Relaxed structures: BiB3O6

In BiB3O6, every Bi atom was replaced by P, As or Sb. Each began in the structure of BiB3O6, and the atoms and the lattice relaxed within its symmetry.

BiB3O6 (C2), relaxed in LDA (GPAW) (doubtful: it relaxed to a cell whose proportions differ from the given one's by over 8%):
{"group": "C2", "cell": {"a": 7.239, "b": 4.654, "c": 6.417, "beta": 104.23}, "sites": [["B", "2b", 0, 0.6984, 0.5], ["B", "4c", 0.2488, 0.5562, 0.305], ["Bi", "2a", 0, 0.0308, 0], ["O", "4c", 0.0895, 0.8887, 0.6827], ["O", "4c", 0.142, 0.5177, 0.4467], ["O", "4c", 0.2065, 0.7152, 0.1213]]}

PB3O6 (C2), unstable to distortion according to a learned potential, relaxed in PBEsol (VASP) (doubtful: two programs disagree under PBEsol):
{"group": "C2", "cell": {"a": 6.956, "b": 5.005, "c": 6.229, "beta": 106.2}, "sites": [["B", "2b", 0, 0.7199, 0.5], ["B", "4c", 0.2445, 0.5593, 0.2953], ["O", "4c", 0.0905, 0.8992, 0.6974], ["O", "4c", 0.1529, 0.552, 0.4576], ["O", "4c", 0.1813, 0.7142, 0.1035], ["P", "2a", 0, 0.9158, 0]]}

PB3O6 (C2), unstable to distortion according to a learned potential, relaxed in LDA (GPAW):
{"group": "C2", "cell": {"a": 6.996, "b": 4.762, "c": 6.128, "beta": 105.9}, "sites": [["B", "2b", 0, 0.7128, 0.5], ["B", "4c", 0.2445, 0.5593, 0.2952], ["O", "4c", 0.0884, 0.9012, 0.6975], ["O", "4c", 0.1505, 0.5377, 0.4562], ["O", "4c", 0.1812, 0.7216, 0.1033], ["P", "2a", 0, 0.9327, 0]]}

AsB3O6 (C2), relaxed in LDA (GPAW):
{"group": "C2", "cell": {"a": 6.951, "b": 4.954, "c": 6.2, "beta": 105.15}, "sites": [["As", "2a", 0, 0.9445, 0], ["B", "2b", 0, 0.7163, 0.5], ["B", "4c", 0.2477, 0.5598, 0.2963], ["O", "4c", 0.0869, 0.8974, 0.6937], ["O", "4c", 0.1531, 0.5492, 0.4574], ["O", "4c", 0.1955, 0.7057, 0.1029]]}

SbB3O6 (C2), relaxed in r2SCAN (VASP) (doubtful: two programs disagree under PBEsol):
{"group": "C2", "cell": {"a": 7.138, "b": 4.991, "c": 6.405, "beta": 105.47}, "sites": [["B", "2b", 0, 0.7108, 0.5], ["B", "4c", 0.2456, 0.5562, 0.3013], ["O", "4c", 0.0924, 0.8918, 0.6882], ["O", "4c", 0.148, 0.5435, 0.4533], ["O", "4c", 0.1984, 0.7049, 0.1155], ["Sb", "2a", 0, 0.9811, 0]]}

SbB3O6 (C2), relaxed in LDA (GPAW):
{"group": "C2", "cell": {"a": 7.138, "b": 4.793, "c": 6.321, "beta": 105.29}, "sites": [["B", "2b", 0, 0.7053, 0.5], ["B", "4c", 0.2462, 0.5565, 0.3013], ["O", "4c", 0.0905, 0.8918, 0.6884], ["O", "4c", 0.1467, 0.5316, 0.4527], ["O", "4c", 0.1986, 0.712, 0.1148], ["Sb", "2a", 0, 0.9957, 0]]}
